Relaxed structures: SrTeO4

The outermost plane of O on both faces of a (100) film of SrTeO4 was replaced by S or Se. The film has 36 atoms in its cell. They relaxed, at the in-plane lattice that an earlier step gave it.

A (100) film of SrTeO4, about 8 Å thick, relaxed in PBEsol:
36
Lattice="13.1147 0 0 0 5.0402 0 0 0 20.9805" pbc="T T F"
O 7.132 0.445 6.611
O 4.245 0.734 6.589
O 5.983 2.965 6.611
O 8.87 3.254 6.589
Te 5.669 1.328 7.613
Te 7.445 3.848 7.613
Sr 2.463 1.327 7.951
Sr 10.652 3.847 7.951
O 7.096 2.255 8.75
O 6.018 4.775 8.75
O 4.429 1.925 8.953
O 8.686 4.445 8.953
O 10.92 1.785 9.227
O 2.195 4.305 9.227
O 0.562 2.143 9.436
O 12.552 4.663 9.436
Sr 8.465 1.26 10.49
Te 12.181 1.26 10.49
Te 0.934 3.78 10.49
Sr 4.65 3.78 10.49
O 0.562 0.378 11.544
O 12.552 2.898 11.544
O 10.92 0.735 11.754
O 2.195 3.255 11.754
O 4.429 0.595 12.027
O 8.686 3.115 12.027
O 7.096 0.265 12.231
O 6.018 2.785 12.231
Sr 2.463 1.193 13.03
Sr 10.652 3.714 13.03
Te 5.669 1.192 13.367
Te 7.445 3.712 13.367
O 4.245 1.786 14.392
O 7.132 2.075 14.369
O 8.87 4.306 14.392
O 5.983 4.595 14.369

A (100) film of SrTeO4, about 8 Å thick, relaxed in r2SCAN:
36
Lattice="13.1147 0 0 0 5.0402 0 0 0 20.9805" pbc="T T F"
O 7.129 0.425 6.619
O 4.263 0.716 6.588
O 5.986 2.945 6.619
O 8.852 3.236 6.588
Te 5.676 1.312 7.608
Te 7.439 3.833 7.608
Sr 2.455 1.343 7.924
Sr 10.66 3.863 7.924
O 7.096 2.241 8.73
O 6.018 4.761 8.73
O 4.442 1.912 8.937
O 8.672 4.432 8.937
O 10.94 1.788 9.231
O 2.175 4.308 9.231
O 0.561 2.144 9.451
O 12.554 4.664 9.451
Sr 8.473 1.26 10.49
Te 12.188 1.26 10.49
Te 0.926 3.78 10.49
Sr 4.642 3.78 10.49
O 0.561 0.376 11.53
O 12.554 2.896 11.53
O 10.94 0.733 11.75
O 2.175 3.253 11.75
O 4.442 0.608 12.044
O 8.672 3.128 12.044
O 7.096 0.279 12.251
O 6.018 2.799 12.251
Sr 2.455 1.177 13.057
Sr 10.66 3.697 13.057
Te 5.676 1.208 13.372
Te 7.439 3.728 13.372
O 4.263 1.804 14.393
O 7.129 2.095 14.361
O 8.852 4.324 14.393
O 5.986 4.615 14.361

A (100) film of SrTeO4, about 8 Å thick, with S for the outermost O, relaxed in PBEsol:
36
Lattice="13.1147 0 0 0 5.0402 0 0 0 20.8017" pbc="T T F"
S 3.783 0.383 5.921
S 9.331 2.903 5.921
S 7.423 0.536 5.973
S 5.692 3.056 5.973
Te 5.522 1.145 7.416
Te 7.593 3.665 7.416
Sr 2.278 1.432 7.963
Sr 10.836 3.952 7.963
O 7.055 2.136 8.546
O 6.059 4.656 8.546
O 4.379 1.758 8.831
O 8.735 4.279 8.831
O 10.84 1.79 9.146
O 2.274 4.31 9.146
O 0.479 2.186 9.324
O 12.636 4.706 9.324
Sr 8.454 1.26 10.401
Te 12.131 1.26 10.401
Te 0.983 3.78 10.401
Sr 4.661 3.78 10.401
O 0.479 0.334 11.478
O 12.636 2.854 11.478
O 10.84 0.73 11.655
O 2.274 3.25 11.655
O 4.379 0.762 11.971
O 8.735 3.282 11.971
O 7.055 0.384 12.256
O 6.059 2.904 12.256
Sr 2.278 1.088 12.839
Sr 10.836 3.608 12.839
Te 5.522 1.375 13.386
Te 7.593 3.895 13.386
S 7.423 1.984 14.829
S 5.692 4.504 14.829
S 3.783 2.137 14.881
S 9.331 4.657 14.881

A (100) film of SrTeO4, about 8 Å thick, with Se for the outermost O, relaxed in PBEsol:
36
Lattice="13.1147 0 0 0 5.0402 0 0 0 20.8017" pbc="T T F"
Se 11.653 1.017 5.74
Se 1.461 3.537 5.74
Se 9.362 1.639 5.873
Se 3.753 4.159 5.873
Te 5.273 2.428 7.348
Te 7.842 4.948 7.348
Sr 1.856 1.02 7.543
Sr 11.258 3.54 7.543
O 7.139 1.327 8.395
O 5.976 3.847 8.395
O 4.009 1.877 8.602
O 9.105 4.397 8.602
O 10.886 1.968 9.29
O 0.505 2.19 9.298
O 2.229 4.488 9.29
O 12.61 4.711 9.298
Sr 8.775 1.26 10.401
Te 12.182 1.26 10.401
Te 0.933 3.78 10.401
Sr 4.34 3.78 10.401
O 0.505 0.33 11.503
O 10.886 0.553 11.512
O 12.61 2.85 11.503
O 2.229 3.073 11.512
O 4.009 0.643 12.2
O 9.105 3.163 12.2
O 7.139 1.193 12.406
O 5.976 3.713 12.406
Sr 1.856 1.5 13.259
Sr 11.258 4.02 13.259
Te 5.273 0.092 13.453
Te 7.842 2.612 13.453
Se 9.362 0.882 14.929
Se 3.753 3.402 14.929
Se 11.653 1.503 15.062
Se 1.461 4.023 15.062

A (100) film of SrTeO4, about 8 Å thick, with Se for the outermost O, relaxed in r2SCAN:
36
Lattice="13.1147 0 0 0 5.0402 0 0 0 20.8017" pbc="T T F"
Se 11.603 1.001 5.672
Se 1.511 3.521 5.672
Se 9.326 1.656 5.839
Se 3.789 4.176 5.839
Te 5.275 2.438 7.328
Te 7.84 4.958 7.328
Sr 1.847 1.011 7.514
Sr 11.268 3.531 7.514
O 7.142 1.303 8.395
O 5.973 3.823 8.395
O 4.01 1.878 8.562
O 9.104 4.398 8.562
O 10.908 1.954 9.284
O 0.51 2.189 9.315
O 2.206 4.474 9.284
O 12.605 4.709 9.315
Sr 8.77 1.26 10.401
Te 12.19 1.26 10.401
Te 0.924 3.78 10.401
Sr 4.344 3.78 10.401
O 0.51 0.332 11.487
O 10.908 0.566 11.518
O 12.605 2.852 11.487
O 2.206 3.086 11.518
O 4.01 0.643 12.24
O 9.104 3.163 12.24
O 7.142 1.217 12.407
O 5.973 3.737 12.407
Sr 1.847 1.509 13.288
Sr 11.268 4.029 13.288
Te 5.275 0.082 13.473
Te 7.84 2.602 13.473
Se 9.326 0.864 14.963
Se 3.789 3.384 14.963
Se 11.603 1.519 15.129
Se 1.511 4.039 15.129
